Relaxed structures: RbAg3I6

Hydrostatic pressure was applied to RbAg3I6. The atoms and the lattice relaxed at each pressure.

RbAg3I6 (Cmmm), at 1.5 GPa, relaxed in r2SCAN (VASP):
{"group": "Cmmm", "cell": {"a": 10.397, "b": 15.544, "c": 4.386}, "sites": [["Ag", "2b", 0, 0.5, 0], ["Ag", "4f", 0.25, 0.25, 0.5], ["I", "4j", 0, 0.1825, 0.5], ["I", "8p", 0.1918, 0.378, 0], ["Rb", "2a", 0, 0, 0]]}

RbAg3I6 (Cmmm), at 1.5 GPa, relaxed in PBEsol (GPAW):
{"group": "Cmmm", "cell": {"a": 10.28, "b": 15.295, "c": 4.288}, "sites": [["Ag", "2b", 0, 0.5, 0], ["Ag", "4f", 0.25, 0.25, 0.5], ["I", "4j", 0, 0.1824, 0.5], ["I", "8p", 0.1943, 0.3778, 0], ["Rb", "2a", 0, 0, 0]]}

RbAg3I6 (Cmmm), at 3 GPa, relaxed in r2SCAN (VASP):
{"group": "Cmmm", "cell": {"a": 10.322, "b": 15.532, "c": 4.204}, "sites": [["Ag", "2b", 0, 0.5, 0], ["Ag", "4f", 0.25, 0.25, 0.5], ["I", "4j", 0, 0.1834, 0.5], ["I", "8p", 0.1935, 0.3799, 0], ["Rb", "2a", 0, 0, 0]]}

RbAg3I6 (Cmmm), at 3 GPa, relaxed in PBEsol (GPAW):
{"group": "Cmmm", "cell": {"a": 10.228, "b": 15.364, "c": 4.078}, "sites": [["Ag", "2b", 0, 0.5, 0], ["Ag", "4f", 0.25, 0.25, 0.5], ["I", "4j", 0, 0.1837, 0.5], ["I", "8p", 0.1962, 0.3806, 0], ["Rb", "2a", 0, 0, 0]]}

RbAg3I6 (Cmmm), at 6 GPa, relaxed in r2SCAN (VASP) (doubtful):
{"group": "Cmmm", "cell": {"a": 10.221, "b": 15.604, "c": 3.897}, "sites": [["Ag", "2b", 0, 0.5, 0], ["Ag", "4f", 0.25, 0.25, 0.5], ["I", "4j", 0, 0.1854, 0.5], ["I", "8p", 0.1962, 0.3836, 0], ["Rb", "2a", 0, 0, 0]]}

RbAg3I6 (Cmmm), at 6 GPa, relaxed in PBEsol (GPAW):
{"group": "Cmmm", "cell": {"a": 10.164, "b": 15.688, "c": 3.687}, "sites": [["Ag", "2b", 0, 0.5, 0], ["Ag", "4f", 0.25, 0.25, 0.5], ["I", "4j", 0, 0.1868, 0.5], ["I", "8p", 0.1994, 0.386, 0], ["Rb", "2a", 0, 0, 0]]}
